Magnetic moments of LaNiP (P63/mmc)

The starting structure is Materials Project mp-1102069.

Method
VASP relaxed the atoms and the lattice in PBE, with PBE PAW potentials (P, Ni_pv, La), a 520 eV cutoff, Gaussian smearing of 0.1 eV and 8×8×2 k-points along the computed cell's own vectors. The spins are collinear and spin–orbit coupling is left out, so no moment has an orbital part. An atom's moment is the part within a sphere round it, so the atoms' moments needn't add up to the cell's.

Computing times, on virtual CPUs of a shared Intel Xeon server
Method | k-points | Work | Runs | Total CPU time
PBE (VASP) | 8×8×2 | 1 cell of 12 atoms, relaxed | 6 | 16 h
A total includes any relaxation, mostly from another method's geometry, and further runs for band edges, spin states, other properties or references, whose cells and meshes can differ.

The PBE formation energy is against the pure elements, each relaxed by the same method, and has no fitted corrections. In a test on known compounds, such values lay typically 0.05 eV per atom from measured enthalpies, and over 0.18 in one case of ten. It doesn't show whether the crystal is stable against other compounds.

Results
Net spin moment of the 12-atom cell: PBE gives 0.00 μB
Formation energy: PBE gives −1.185 eV/atom
Volume: PBE gives 19.17 Å³ per atom

In PBE the state given has no atom with a moment of 0.1 μB or more, and no gap or one of under 0.1 eV. Its spins started with sizes of 1.5 μB on Ni. The crystal was first relaxed from a start with parallel spins, and two other patterns of signs were then tried at that geometry. Both ended with much the same moments as the first. An order that wasn't tried may lie lower. The relaxation kept the symmetry of the atoms and their starting spins. Any distortions of under 0.02 Å were then averaged out.

Structure
The crystal is hexagonal, P63/mmc (No. 194), with a = 4.024 Å, c = 16.410 Å. These and the sites are of the conventional cell, and the computed one has 12 atoms.

Element | Site | Position | Spin moment in PBE (μB)
P | 4f | 2/3, 1/3, 0.1258 | 0.00
Ni | 4f | 1/3, 2/3, 0.1235 | 0.00
La | 2a | 0, 0, 0 | 0.00
La | 2b | 0, 0, 1/4 | 0.00